Relaxed structures: CoC14N2H18O5

In CoC14N2H18O5, one O atom in 5 (site 1 of 5) was replaced by F, P or Cl. All runs used one cell of 40 atoms, in which the atoms and the lattice relaxed.

CoC14N2H18O5 (Pm), spin-polarized, relaxed in r2SCAN+rVV10:
{"group": "Pm", "cell": {"a": 6.11, "b": 7.057, "c": 10.543, "beta": 95.66}, "sites": [["C", "1a", 0.5624, 0, 0.5077], ["C", "1a", 0.5987, 0, 0.3799], ["C", "1a", 0.6871, 0, 0.7398], ["C", "1a", 0.7369, 0, 0.6035], ["C", "1a", 0.8148, 0, 0.3476], ["C", "1a", 0.8689, 0, 0.2137], ["C", "1a", 0.9528, 0, 0.571], ["C", "1a", 0.9894, 0, 0.4435], ["C", "2c", 0.0883, 0.39, 0.874], ["C", "2c", 0.1355, 0.3907, 0.1019], ["C", "2c", 0.7719, 0.3904, 0.9911], ["Co", "1a", 0.9959, 0, 0.9946], ["H", "1a", 0.089, 0, 0.6453], ["H", "1a", 0.1533, 0, 0.4139], ["H", "1a", 0.3988, 0, 0.5378], ["H", "1a", 0.4006, 0, 0.8957], ["H", "1a", 0.4439, 0, 0.047], ["H", "1a", 0.4621, 0, 0.3058], ["H", "2c", 0.071, 0.3356, 0.1872], ["H", "2c", 0.2538, 0.3324, 0.8728], ["H", "2c", 0.3003, 0.3321, 0.099], ["H", "2c", 0.6737, 0.3321, 0.9079], ["H", "2c", 0.7056, 0.3342, 0.0757], ["H", "2c", 0.9879, 0.3332, 0.7915], ["N", "2c", 0.9981, 0.3162, 0.9897], ["O", "1a", 0.0688, 0, 0.1914], ["O", "1a", 0.3273, 0, 0.9771], ["O", "1a", 0.4899, 0, 0.7626], ["O", "1a", 0.7211, 0, 0.1201], ["O", "1a", 0.8522, 0, 0.8231]]}

CoC14N2H18O5 (Pm), spin-polarized, relaxed in rVV10:
{"group": "Pm", "cell": {"a": 6.153, "b": 7.13, "c": 10.642, "beta": 96.16}, "sites": [["C", "1a", 0.5606, 0, 0.5067], ["C", "1a", 0.5968, 0, 0.3796], ["C", "1a", 0.6849, 0, 0.7386], ["C", "1a", 0.7347, 0, 0.6033], ["C", "1a", 0.8128, 0, 0.3482], ["C", "1a", 0.8663, 0, 0.2152], ["C", "1a", 0.9505, 0, 0.5717], ["C", "1a", 0.987, 0, 0.4449], ["C", "2c", 0.0883, 0.3904, 0.8739], ["C", "2c", 0.139, 0.3911, 0.102], ["C", "2c", 0.7726, 0.3908, 0.991], ["Co", "1a", 0.9962, 0, 0.9942], ["H", "1a", 0.0871, 0, 0.646], ["H", "1a", 0.1511, 0, 0.4167], ["H", "1a", 0.3969, 0, 0.5354], ["H", "1a", 0.4001, 0, 0.8953], ["H", "1a", 0.4479, 0, 0.0471], ["H", "1a", 0.4599, 0, 0.3054], ["H", "2c", 0.0763, 0.3357, 0.187], ["H", "2c", 0.2536, 0.3331, 0.8729], ["H", "2c", 0.3035, 0.3331, 0.0987], ["H", "2c", 0.6736, 0.3333, 0.9079], ["H", "2c", 0.7073, 0.3345, 0.0751], ["H", "2c", 0.9871, 0.3338, 0.7915], ["N", "2c", 0.9994, 0.3169, 0.9896], ["O", "1a", 0.0667, 0, 0.193], ["O", "1a", 0.3291, 0, 0.9771], ["O", "1a", 0.4871, 0, 0.761], ["O", "1a", 0.7178, 0, 0.1207], ["O", "1a", 0.8511, 0, 0.8228]]}

F substituting for O (site 1 of 5) in CoC14N2H18O5 (Pm), 1 in 5, spin-polarized, relaxed in r2SCAN+rVV10:
40
Lattice="6.2225 0 0.1478 0 7.0058 0 -0.7635 0 10.8817" pbc="T T T"
H 2.556 0 0.583
H 4.258 2.333 0.839
H 4.258 4.673 0.839
H 1.632 2.321 1.019
C 0.621 2.732 1.025
C 0.621 4.274 1.025
H 1.632 4.685 1.019
O -0.05 0 1.813
F 3.954 0 1.789
H 0.112 2.345 1.906
H 0.112 4.661 1.906
C 5.101 0 2.602
H 2.679 0 3.767
C 4.83 0 3.978
H 0.693 0 4.394
C 3.499 0 4.472
C -0.323 0 4.764
C 3.262 0 5.825
H 2.251 0 6.209
C 5.642 0 6.262
C 4.322 0 6.746
H 0.227 0 6.836
C 4.057 0 8.203
O 2.871 0 8.613
H 5.599 2.329 8.779
H 5.599 4.677 8.779
O 5.102 0 8.945
H 0.885 2.317 9.529
C -0.124 2.729 9.512
C -0.124 4.277 9.512
H 0.885 4.689 9.529
H 1.929 0 9.894
H 3.512 2.318 9.954
H 3.512 4.688 9.954
O 1.28 0 10.653
C 4.005 2.727 10.839
C 4.005 4.279 10.839
Co 5.409 0 10.869
N 5.39 2.208 10.855
N 5.39 4.798 10.855

F substituting for O (site 1 of 5) in CoC14N2H18O5 (Pm), 1 in 5, spin-polarized, relaxed in rVV10:
40
Lattice="6.221 0 0.1821 0 7.0726 0 -0.7085 0 11.0966" pbc="T T T"
H 2.617 0 0.593
H 4.239 2.357 0.854
H 4.239 4.716 0.854
H 1.644 2.348 1.022
C 0.627 2.76 1.025
C 0.627 4.313 1.025
H 1.644 4.725 1.022
F 3.824 0 1.946
H 0.112 2.369 1.909
H 0.112 4.704 1.909
O 6.081 0 2.022
C 5.042 0 2.708
H 2.652 0 3.953
C 4.814 0 4.11
H 0.703 0 4.437
C 3.494 0 4.64
C -0.309 0 4.835
C 3.289 0 6.008
H 2.283 0 6.42
C 5.688 0 6.384
H 0.297 0 6.906
C 4.376 0 6.904
C 4.134 0 8.381
O 2.936 0 8.796
H -0.547 2.352 8.819
H -0.547 4.721 8.819
O 5.194 0 9.116
H 0.964 2.344 9.732
C -0.052 2.758 9.707
C -0.052 4.315 9.707
H 0.964 4.729 9.732
H 2.013 0 10.104
H 3.558 2.346 10.176
H 3.558 4.727 10.176
O 1.371 0 10.882
Co 5.462 0 11.1
N 5.448 2.231 11.091
C 4.049 2.756 11.068
C 4.049 4.317 11.068
N 5.448 4.842 11.091

P substituting for O (site 1 of 5) in CoC14N2H18O5 (Pm), 1 in 5, spin-polarized, relaxed in r2SCAN+rVV10:
40
Lattice="6.5333 0 0.3712 0 7.2104 0 -0.3971 0 10.7388" pbc="T T T"
H 4.373 2.44 0.438
H 4.373 4.77 0.438
H 2.29 0 0.627
C 0.225 2.834 1.134
C 0.225 4.376 1.134
H 1.195 2.426 1.424
H 1.195 4.784 1.424
P 4.438 0 1.489
O 0.281 0 1.876
H 6.013 2.448 2.2
H 6.013 4.763 2.2
C 5.615 0 2.75
H 3.248 0 3.925
C 5.379 0 4.19
H 0.915 0 4.385
C -0.107 0 4.747
C 4.057 0 4.651
C 3.783 0 6.001
H 2.766 0 6.369
C 6.151 0 6.48
H 0.419 0 6.839
C 4.829 0 6.931
C 4.488 0 8.386
H 0.275 2.423 8.595
H 0.275 4.788 8.595
O 3.285 0 8.709
O 5.48 0 9.191
H 4.503 2.428 9.496
H 4.503 4.782 9.496
C 0.513 2.826 9.581
C 0.513 4.384 9.581
H 2.183 0 9.814
H 1.485 2.431 9.877
H 1.485 4.78 9.877
O 1.459 0 10.501
C 4.723 2.834 10.484
C 4.723 4.377 10.484
N 6.039 2.305 10.904
N 6.039 4.905 10.904
Co 5.991 0 11.018

P substituting for O (site 1 of 5) in CoC14N2H18O5 (Pm), 1 in 5, spin-polarized, relaxed in rVV10:
40
Lattice="6.5481 0 0.3182 0 7.3743 0 -0.4869 0 10.7681" pbc="T T T"
H 4.358 2.514 0.428
H 4.358 4.86 0.428
H 2.346 0 0.475
C 0.208 2.91 1.192
C 0.208 4.464 1.192
P 4.418 0 1.326
H 1.183 2.5 1.485
H 1.183 4.874 1.485
O 0.227 0 1.842
H 6.006 2.52 2.207
H 6.006 4.854 2.207
C 5.559 0 2.668
H 3.187 0 3.894
C 5.336 0 4.112
H 0.88 0 4.325
C 4.015 0 4.605
C -0.139 0 4.708
C 3.772 0 5.971
H 2.757 0 6.363
C 6.162 0 6.398
H 0.434 0 6.795
C 4.842 0 6.884
C 4.544 0 8.361
O 3.344 0 8.732
H 0.183 2.494 8.658
H 0.183 4.88 8.658
O 5.59 0 9.123
H 4.398 2.497 9.507
H 4.398 4.877 9.507
C 0.421 2.903 9.647
C 0.421 4.471 9.647
H 2.007 0 9.678
H 1.395 2.502 9.948
H 1.395 4.873 9.948
O 1.332 0 10.413
C 4.621 2.91 10.498
C 4.621 4.464 10.498
N 5.95 2.384 10.923
N 5.95 4.991 10.923
Co 5.88 0 11.044

Cl substituting for O (site 1 of 5) in CoC14N2H18O5 (Pm), 1 in 5, spin-polarized, relaxed in r2SCAN+rVV10:
40
Lattice="6.6095 0 1.3273 0 7.0541 0 1.2034 0 10.6183" pbc="T T T"
H 1.596 2.355 0.836
C 0.581 2.753 0.815
C 0.581 4.301 0.815
H 1.596 4.7 0.836
H 2.11 0 1.072
H 4.626 2.349 1.752
H 4.626 4.706 1.752
O 6.102 0 2.795
H 6.657 2.357 3.006
H 6.657 4.697 3.006
Cl 3.498 0 3.154
H 0.977 0 3.407
C 5.223 0 3.684
C 5.462 0 5.081
C 6.818 0 5.492
H 1.572 0 5.801
H 3.427 0 5.804
C 4.467 0 6.088
C 7.147 0 6.82
C 4.809 0 7.423
C 6.159 0 7.819
H 1.405 2.36 8.144
H 1.405 4.694 8.144
O 1.224 0 8.159
H 4.017 0 8.163
C 1.872 2.754 9.044
C 1.872 4.3 9.044
H 2.884 2.345 9.092
H 2.884 4.709 9.092
C 6.583 0 9.222
O 5.753 0 10.187
H 4.106 0 10.367
H 5.873 2.354 10.612
H 5.873 4.7 10.612
O 3.183 0 10.736
Co 7.7 0 11.5
N 7.739 2.228 11.54
C 6.355 2.754 11.504
C 6.355 4.3 11.504
N 7.739 4.826 11.54

Cl substituting for O (site 1 of 5) in CoC14N2H18O5 (Pm), 1 in 5, spin-polarized, relaxed in rVV10:
40
Lattice="6.6543 0 1.3298 0 7.1198 0 1.1912 0 10.7397" pbc="T T T"
H 1.629 2.378 0.825
C 0.61 2.781 0.82
C 0.61 4.339 0.82
H 1.629 4.742 0.825
H 2.212 0 1.109
H 4.67 2.376 1.788
H 4.67 4.744 1.788
O 6.087 0 2.816
H 6.739 2.382 3.025
H 6.739 4.738 3.025
Cl 3.455 0 3.2
H 0.953 0 3.437
C 5.224 0 3.715
C 5.472 0 5.126
C 6.836 0 5.53
H 1.563 0 5.838
H 3.43 0 5.862
C 4.478 0 6.14
C 7.175 0 6.866
C 4.829 0 7.483
C 6.187 0 7.874
O 1.223 0 8.226
H 4.037 0 8.231
H 1.373 2.383 8.25
H 1.373 4.737 8.25
C 1.855 2.782 9.148
C 1.855 4.337 9.148
H 2.872 2.372 9.182
H 2.872 4.748 9.182
C 6.618 0 9.288
O 5.774 0 10.258
H 4.128 0 10.474
H 5.883 2.375 10.76
H 5.883 4.744 10.76
O 3.215 0 10.893
Co 7.74 0 11.632
C 6.379 2.782 11.648
C 6.379 4.338 11.648
N 7.777 2.252 11.668
N 7.777 4.868 11.668
